Crystal record: ZnY2O4 (Fd-3m)

This crystal was modelled from CaY2O4 (Fd-3m) by replacing Ca by Zn.

Our DFT code relaxed the cell in r2SCAN, with our DFT code's soft PAW datasets, plane waves to 500 eV, Gaussian smearing of 0.02 eV. That geometry also served for the hybrid HSE06 (our DFT code). A copy was also relaxed with PBEsol (our DFT code).

Computing times, on virtual CPUs of a shared AMD EPYC server
Method | k-points | One run
r2SCAN (our DFT code) | 5×5×5 | 22 s on 1 CPU
PBEsol (our DFT code) | 5×5×5 | 19 s on 1 CPU
OFR2 (VASP) | 5×5×5 | not given
rSCAN (GPAW) | 5×5×5 | not given
HSE06 (our DFT code) | 3×3×3 | 48 s on 1 CPU
DD-RSH-CAM+SOC (our DFT code) | 3×3×3 | 2.8 min on 4 CPUs
HSE06+BSE (VASP) | 4×4×4 | not given
One run is the wall time to compute the 14-atom cell from scratch, at fixed geometry with those k-points, plus any analysis of its bands, orbitals and charges, which differs between methods. One run of DD-RSH-CAM+SOC (our DFT code) leaves out the run for its permittivity. The time of a method with +BSE in its name includes its semilocal bands and screening, but not the run whose gap it borrows.

The crystal is cubic (Fd-3m). Its primitive cell in POSCAR format:
ZnY2O4
1.0
0 4.6321 4.6321
4.6321 0 4.6321
4.6321 4.6321 0
O Zn Y
8 2 4
Direct
0.8802 0.8802 0.8802
0.3698 0.3698 0.3698
0.8906 0.3698 0.3698
0.3594 0.8802 0.8802
0.8802 0.8802 0.3594
0.3698 0.3698 0.8906
0.3698 0.8906 0.3698
0.8802 0.3594 0.8802
0.75 0.75 0.75
0.5 0.5 0.5
0.125 0.125 0.125
0.625 0.125 0.125
0.125 0.125 0.625
0.125 0.625 0.125

Property | r2SCAN | HSE06 | PBEsol
Band gap (eV) | 3.19 | 4.25 | 2.53
Formation energy (eV/atom) | −3.047 | n/a | −2.842
Volume per atom (Å³) | 14.20 | n/a | 14.00
Mean static permittivity | 16.4 | n/a | 17.8
Bulk modulus (GPa) | n/a | n/a | 129
Harmonic-mean electron mass (m_e) | 0.367 | n/a | 0.337

In r2SCAN the gap is direct; the valence edge is mainly O p; the conduction edge is mainly Zn s and Y d. The hybrid DD-RSH-CAM+SOC in our DFT code disagrees on the band gap, giving 5.84 eV. Excitons were added by the Bethe-Salpeter equation (HSE06+BSE, in VASP), on PBEsol bands moved rigidly to the gap of HSE06. The equation's k-mesh and limited bands can put its refractive index 5% off, or 10% near the absorption edge. HSE06's gap is often 1 to 3 eV too narrow in a wide-gap crystal, and about 1 eV in a thin film, which puts the excitons too low by as much, and an index up to 15% too high. In HSE06+BSE, the mean refractive index at 589 nm is 2.09.

At 0 K, r2SCAN finds no imaginary vibration at the zone centre.